Relaxed structures: CaMgSe2

Biaxial strain was applied to CaMgSe2 in the (100) plane. Positive strain is tensile. Indices refer to the conventional cell of the ordered crystal (P4/mmm). On the cubic axes of the simpler crystal in which Mg and Ca aren't told apart, (100) is of the type {110}. The atoms and the rest of the lattice relaxed, so that the only stress is the imposed one.

CaMgSe2 (P4/mmm), relaxed in PBEsol+D3 (GPAW):
{"group": "P4/mmm", "cell": {"a": 3.996, "c": 5.663}, "sites": [["Ca", "1a", 0, 0, 0], ["Mg", "1d", 0.5, 0.5, 0.5], ["Se", "1b", 0, 0, 0.5], ["Se", "1c", 0.5, 0.5, 0]]}

CaMgSe2 (P4/mmm), relaxed in optB88-vdW (SIESTA):
{"group": "P4/mmm", "cell": {"a": 4.074, "c": 5.763}, "sites": [["Ca", "1a", 0, 0, 0], ["Mg", "1d", 0.5, 0.5, 0.5], ["Se", "1b", 0, 0, 0.5], ["Se", "1c", 0.5, 0.5, 0]]}

CaMgSe2 (P4/mmm), -0.5% biaxial strain in the (100) plane, relaxed in r2SCAN (VASP):
{"group": "Pmmm", "cell": {"a": 4.033, "b": 4.065, "c": 5.708}, "sites": [["Ca", "1a", 0, 0, 0], ["Mg", "1h", 0.5, 0.5, 0.5], ["Se", "1c", 0, 0, 0.5], ["Se", "1f", 0.5, 0.5, 0]]}

CaMgSe2 (P4/mmm), -0.5% biaxial strain in the (100) plane, relaxed in PBEsol (Quantum ESPRESSO):
{"group": "Pmmm", "cell": {"a": 3.994, "b": 4.027, "c": 5.656}, "sites": [["Ca", "1a", 0, 0, 0], ["Mg", "1h", 0.5, 0.5, 0.5], ["Se", "1c", 0, 0, 0.5], ["Se", "1f", 0.5, 0.5, 0]]}

CaMgSe2 (P4/mmm), -0.5% biaxial strain in the (100) plane, relaxed in PBEsol+D3 (GPAW):
{"group": "Pmmm", "cell": {"a": 3.976, "b": 4.009, "c": 5.635}, "sites": [["Ca", "1a", 0, 0, 0], ["Mg", "1h", 0.5, 0.5, 0.5], ["Se", "1c", 0, 0, 0.5], ["Se", "1f", 0.5, 0.5, 0]]}

CaMgSe2 (P4/mmm), -0.5% biaxial strain in the (100) plane, relaxed in optB88-vdW (SIESTA):
{"group": "Pmmm", "cell": {"a": 4.053, "b": 4.085, "c": 5.734}, "sites": [["Ca", "1a", 0, 0, 0], ["Mg", "1h", 0.5, 0.5, 0.5], ["Se", "1c", 0, 0, 0.5], ["Se", "1f", 0.5, 0.5, 0]]}

CaMgSe2 (P4/mmm), -1% biaxial strain in the (100) plane, relaxed in r2SCAN (VASP):
{"group": "Pmmm", "cell": {"a": 4.013, "b": 4.078, "c": 5.679}, "sites": [["Ca", "1a", 0, 0, 0], ["Mg", "1h", 0.5, 0.5, 0.5], ["Se", "1c", 0, 0, 0.5], ["Se", "1f", 0.5, 0.5, 0]]}

CaMgSe2 (P4/mmm), -1% biaxial strain in the (100) plane, relaxed in PBEsol (Quantum ESPRESSO):
{"group": "Pmmm", "cell": {"a": 3.974, "b": 4.04, "c": 5.627}, "sites": [["Ca", "1a", 0, 0, 0], ["Mg", "1h", 0.5, 0.5, 0.5], ["Se", "1c", 0, 0, 0.5], ["Se", "1f", 0.5, 0.5, 0]]}

CaMgSe2 (P4/mmm), -1% biaxial strain in the (100) plane, relaxed in PBEsol+D3 (GPAW):
{"group": "Pmmm", "cell": {"a": 3.956, "b": 4.022, "c": 5.606}, "sites": [["Ca", "1a", 0, 0, 0], ["Mg", "1h", 0.5, 0.5, 0.5], ["Se", "1c", 0, 0, 0.5], ["Se", "1f", 0.5, 0.5, 0]]}

CaMgSe2 (P4/mmm), -1% biaxial strain in the (100) plane, relaxed in optB88-vdW (SIESTA):
{"group": "Pmmm", "cell": {"a": 4.033, "b": 4.097, "c": 5.705}, "sites": [["Ca", "1a", 0, 0, 0], ["Mg", "1h", 0.5, 0.5, 0.5], ["Se", "1c", 0, 0, 0.5], ["Se", "1f", 0.5, 0.5, 0]]}

CaMgSe2 (P4/mmm), -1.5% biaxial strain in the (100) plane, relaxed in r2SCAN (VASP):
{"group": "Pmmm", "cell": {"a": 3.993, "b": 4.091, "c": 5.65}, "sites": [["Ca", "1a", 0, 0, 0], ["Mg", "1h", 0.5, 0.5, 0.5], ["Se", "1c", 0, 0, 0.5], ["Se", "1f", 0.5, 0.5, 0]]}

CaMgSe2 (P4/mmm), -1.5% biaxial strain in the (100) plane, relaxed in PBEsol (Quantum ESPRESSO):
{"group": "Pmmm", "cell": {"a": 3.954, "b": 4.053, "c": 5.599}, "sites": [["Ca", "1a", 0, 0, 0], ["Mg", "1h", 0.5, 0.5, 0.5], ["Se", "1c", 0, 0, 0.5], ["Se", "1f", 0.5, 0.5, 0]]}

CaMgSe2 (P4/mmm), -1.5% biaxial strain in the (100) plane, relaxed in PBEsol+D3 (GPAW):
{"group": "Pmmm", "cell": {"a": 3.936, "b": 4.035, "c": 5.578}, "sites": [["Ca", "1a", 0, 0, 0], ["Mg", "1h", 0.5, 0.5, 0.5], ["Se", "1c", 0, 0, 0.5], ["Se", "1f", 0.5, 0.5, 0]]}

CaMgSe2 (P4/mmm), -1.5% biaxial strain in the (100) plane, relaxed in optB88-vdW (SIESTA):
{"group": "Pmmm", "cell": {"a": 4.013, "b": 4.11, "c": 5.677}, "sites": [["Ca", "1a", 0, 0, 0], ["Mg", "1h", 0.5, 0.5, 0.5], ["Se", "1c", 0, 0, 0.5], ["Se", "1f", 0.5, 0.5, 0]]}

CaMgSe2 (P4/mmm), -1.5% biaxial strain in the (100) plane, other dimensions held, relaxed in r2SCAN (VASP):
{"group": "Pmmm", "cell": {"a": 3.993, "b": 4.054, "c": 5.65}, "sites": [["Ca", "1a", 0, 0, 0], ["Mg", "1h", 0.5, 0.5, 0.5], ["Se", "1c", 0, 0, 0.5], ["Se", "1f", 0.5, 0.5, 0]]}

CaMgSe2 (P4/mmm), -1.5% biaxial strain in the (100) plane, other dimensions held, relaxed in PBEsol (Quantum ESPRESSO):
{"group": "Pmmm", "cell": {"a": 3.954, "b": 4.014, "c": 5.599}, "sites": [["Ca", "1a", 0, 0, 0], ["Mg", "1h", 0.5, 0.5, 0.5], ["Se", "1c", 0, 0, 0.5], ["Se", "1f", 0.5, 0.5, 0]]}

CaMgSe2 (P4/mmm), -1.5% biaxial strain in the (100) plane, other dimensions held, relaxed in PBEsol+D3 (GPAW):
{"group": "Pmmm", "cell": {"a": 3.936, "b": 3.996, "c": 5.578}, "sites": [["Ca", "1a", 0, 0, 0], ["Mg", "1h", 0.5, 0.5, 0.5], ["Se", "1c", 0, 0, 0.5], ["Se", "1f", 0.5, 0.5, 0]]}

CaMgSe2 (P4/mmm), -1.5% biaxial strain in the (100) plane, other dimensions held, relaxed in optB88-vdW (SIESTA):
{"group": "Pmmm", "cell": {"a": 4.013, "b": 4.074, "c": 5.677}, "sites": [["Ca", "1a", 0, 0, 0], ["Mg", "1h", 0.5, 0.5, 0.5], ["Se", "1c", 0, 0, 0.5], ["Se", "1f", 0.5, 0.5, 0]]}
